SrCaAg2Cu2Si4 (C222)

SrCaAg2Cu2Si4 was modelled from SrAgCuSi2 (I-4m2) by replacing 50% of the Sr by Ca in an ordered pattern.

r2SCAN: meta-GGA DFT (our DFT code), gave the structure
HSE06: hybrid DFT (our DFT code), relaxed for itself
PBEsol: plane-wave DFT (our DFT code), relaxed for itself
RPA@r2SCAN: random-phase approximation (VASP), at the r2SCAN geometry

Computing times, on virtual CPUs of a shared AMD EPYC server
Method | k-points | One run
r2SCAN (our DFT code) | 6×6×5 | 86 s on 1 CPU
PBEsol (our DFT code) | 6×6×5 | 73 s on 1 CPU
LAK (VASP) | 6×6×5 | not given
HSE06 (our DFT code) | 6×6×5 | 69 s on 6 CPUs
RPA@r2SCAN (VASP) | n/a | not given
One run is the wall time to compute the 10-atom cell from scratch, at fixed geometry with those k-points, plus any analysis of its bands, orbitals and charges, which differs between methods. The RPA's time for a cell covers about twenty starts of its program, on the primitive cell and several k-meshes, which count as one run.

The RPA's numerical error is about 5 meV per atom in a crystal with a clear gap and 15 in one without, or at times three times that, so it doesn't resolve smaller differences. HSE06 tends to make a metal's bands too wide and its moments too large, so a GGA is often nearer to measurement. The density of states is a broadened average over interpolated bands, and can be 20% or more from the value at the Fermi level itself.

The crystal is orthorhombic, C222 (No. 21), with a = 5.989 Å, b = 10.209 Å, c = 5.951 Å. Its sites are Si 4h (0, 0.1154, 1/2), 4g (0, 0.3852, 0); Cu 4k (1/4, 1/4, 0.247); Ca 2a (0, 0, 0); Sr 2c (0, 1/2, 1/2); Ag 4k (1/4, 3/4, 0.247).

Formation energy (eV/atom): r2SCAN gives −0.317, HSE06 gives −0.278, PBEsol gives −0.359, RPA@r2SCAN gives −0.249
Volume per atom (Å³): r2SCAN gives 18.20, HSE06 gives 18.42, PBEsol gives 17.72
Bulk modulus (GPa): HSE06 gives 82, PBEsol gives 92
Density of states within 0.4 eV of E_F (states/eV per atom): r2SCAN gives 0.31, HSE06 gives 0.26, PBEsol gives 0.32
Shear modulus (GPa): HSE06 gives 50, PBEsol gives 49
Debye temperature from elasticity (K): HSE06 gives 384, PBEsol gives 382

It has no band gap in r2SCAN. It has none in HSE06 either.

At 0 K, r2SCAN finds no imaginary vibration at the zone centre. Its r2SCAN energy of mixing from SrAgCuSi2 and CaAgCuSi2 in the I-4m2 structure is +5 meV/atom. In RPA@r2SCAN (VASP), at the r2SCAN geometry, this crystal's energy of mixing from SrAgCuSi2 and CaAgCuSi2 in the I-4m2 structure is 2.3 meV/atom.